Relaxed structures: LuBiAl2O6

In LuBiAl2O6, every Lu atom was replaced by Sc or Ti. Each began in the structure of LuBiAl2O6, and the atoms and the lattice relaxed within its symmetry.

ScBiAl2O6 (P4/mmm), unstable to distortion according to a learned potential, relaxed in PBEsol (VASP):
{"group": "P4/mmm", "cell": {"a": 3.683, "c": 7.38}, "sites": [["Al", "2g", 0, 0, 0.2431], ["Bi", "1d", 0.5, 0.5, 0.5], ["O", "1a", 0, 0, 0], ["O", "1b", 0, 0, 0.5], ["O", "4i", 0, 0.5, 0.2386], ["Sc", "1c", 0.5, 0.5, 0]]}

TiBiAl2O6 (P4/mmm), spin-polarized, unstable to distortion according to a learned potential, relaxed in PBEsol (VASP):
{"group": "P4/mmm", "cell": {"a": 3.686, "c": 7.314}, "sites": [["Al", "2g", 0, 0, 0.2417], ["Bi", "1d", 0.5, 0.5, 0.5], ["O", "1a", 0, 0, 0], ["O", "1b", 0, 0, 0.5], ["O", "4i", 0, 0.5, 0.2362], ["Ti", "1c", 0.5, 0.5, 0]]}

ScBiAl2O6 (P4/mmm), held on the lattice of LuBiAl2O6, relaxed in PBEsol (VASP):
{"group": "P4/mmm", "cell": {"a": 3.705, "c": 7.421}, "sites": [["Al", "2g", 0, 0, 0.2429], ["Bi", "1d", 0.5, 0.5, 0.5], ["O", "1a", 0, 0, 0], ["O", "1b", 0, 0, 0.5], ["O", "4i", 0, 0.5, 0.2386], ["Sc", "1c", 0.5, 0.5, 0]]}
